Tetragonal Mn2CoPtNi2 from first principles

This crystal was built from Fe2CoPtNi2 (P4mm; itself made from NiFe by substitution) by replacing Fe by Mn.

How was it computed?
VASP relaxed the cell in PBEsol, with PBE PAW potentials (Mn_pv, Co, Ni, Pt), a 500 eV cutoff, Gaussian smearing of 0.1 eV. That geometry also served for the hybrid HSE06 (our DFT code).

Computing times, on virtual CPUs of a shared AMD EPYC server
Method | k-points | One run
PBEsol (VASP) | 14×14×4 | not given
r2SCAN (our DFT code) | 14×14×4 | 3.4 min on 2 CPUs
HSE06 (our DFT code) | 11×11×3 | 62 s on 8 CPUs
PBEsol+DMFT (w2dynamics) | 16×16×6 | not given
One run is the wall time to compute the 6-atom cell from scratch, at fixed geometry with those k-points, plus any analysis of its bands, orbitals and charges, which differs between methods. DMFT's k-points and times are for primitive cells, which can have fewer atoms, and one run covers its bands and all the iterations of its loop.

The cell's proportions changed by 39% as it relaxed. The formation energy's elemental references include antiferromagnetic fcc Mn. The anisotropy is the energy with the spins across an axis, as a mean over such directions, less that with them along it. Here that axis is the crystal's main axis of symmetry. It is the spin-orbit part alone, with no dipolar or shape energy, for a perfectly ordered crystal at 0 K, from the magnetic force theorem on a finer k-mesh than the one listed (in the first method, 22×22×8). In tests on 17 metals, PBEsol gave the measured sign for 16, but came within a factor of two for only 10. HSE06 tends to make a metal's bands too wide and its moments too large, so a GGA is often nearer to measurement. The spins were started parallel, and another order may lie lower.

What does the calculation predict?
Property | Method and value
Formation energy (eV/atom) | PBEsol gives 0.028
Spin moment per atom (μB) | PBEsol gives 1.46, HSE06 gives 1.95
Volume per atom (Å³) | PBEsol gives 11.87
Magnetocrystalline anisotropy (positive for an easy axis), in meV/atom | PBEsol gives 0.126

It has no band gap in PBEsol, and the states at the Fermi level are mainly Ni d, Mn d and Co d. It has none in HSE06 either. In our DFT code, PBEsol gives a magnetocrystalline anisotropy (positive for an easy axis) of 0.077 meV/atom. LDA in our DFT code disagrees on the magnetocrystalline anisotropy (positive for an easy axis), giving −0.137 meV/atom. Dynamical mean-field theory (PBEsol+DMFT in w2dynamics; U = 7.3 eV and J = 0.88 eV on Co d; U = 6 eV and J = 0.76 eV on Mn d; U = 8.5 eV and J = 0.93 eV on Ni d) describes the paramagnet at 600 K. Such results depend on U and J. The paramagnet is a bad metal, in which d electrons of Mn scatter too strongly to form quasiparticles, so it has no mass enhancement. It has unscreened d moments of up to 3.4 μB.

What is known of its stability?
At 0 K, PBEsol in our DFT code finds no imaginary vibration at the zone centre, though LDA in our DFT code finds it unstable against strain. In PBEsol it is unstable against its elements.

Where are the atoms?
The crystal is tetragonal (P4mm). Its primitive cell in POSCAR format:
Mn2CoPtNi2
1.0
2.8855 0 0
0 2.8855 0
0 0 8.5541
Mn Co Ni Pt
2 1 2 1
Direct
0 0 0.9985
0 0 0.669
0.5 0.5 0.5207
0.5 0.5 0.144
0.5 0.5 0.8343
0 0 0.3336